Relaxed structures: TiIrO4

One point defect at a time was put into TiIrO4: Ti vacancy (site 1 of 2); Ir vacancy (site 2 of 2). The perfect cell has 24 atoms. Its lattice was held, and the atoms relaxed.

A neutral Ti vacancy (site 1 of 2) in TiIrO4 (Pmmm), 24-atom cell, relaxed in PBE (Quantum ESPRESSO):
{"group": "Cmmm", "cell": {"a": 6.165, "b": 13.07, "c": 6.451}, "sites": [["Ir", "4e", 0.25, 0.25, 0], ["Ir", "4j", 0, 0.2511, 0.5], ["O", "4k", 0, 0, 0.3003], ["O", "4l", 0, 0.5, 0.3117], ["O", "8n", 0, 0.2576, 0.196], ["O", "8p", 0.2211, 0.1093, 0], ["O", "8q", 0.248, 0.1546, 0.5], ["Ti", "2a", 0, 0, 0], ["Ti", "4h", 0.2295, 0.5, 0.5]]}

A neutral Ir vacancy (site 2 of 2) in TiIrO4 (Pmmm), 24-atom cell, relaxed in PBE (Quantum ESPRESSO):
{"group": "Cmmm", "cell": {"a": 6.165, "b": 13.07, "c": 6.451}, "sites": [["Ir", "2c", 0, 0.5, 0.5], ["Ir", "4g", 0.2436, 0, 0], ["O", "4k", 0, 0, 0.1842], ["O", "4l", 0, 0.5, 0.1936], ["O", "8n", 0, 0.2435, 0.3021], ["O", "8p", 0.2461, 0.3473, 0], ["O", "8q", 0.2121, 0.3962, 0.5], ["Ti", "4f", 0.25, 0.25, 0.5], ["Ti", "4i", 0, 0.2443, 0]]}
